Relaxed structures: CaMgGe

In CaMgGe, every Ca atom was replaced by Sr or Ba. Each began in the structure of CaMgGe, and the atoms and the lattice relaxed within its symmetry.

SrMgGe (F-43m), held on the lattice of CaMgGe, relaxed in PBEsol (GPAW):
{"group": "F-43m", "cell": {"a": 6.722}, "sites": [["Ge", "4a", 0, 0, 0], ["Mg", "4d", 0.25, 0.25, 0.75], ["Sr", "4c", 0.25, 0.25, 0.25]]}
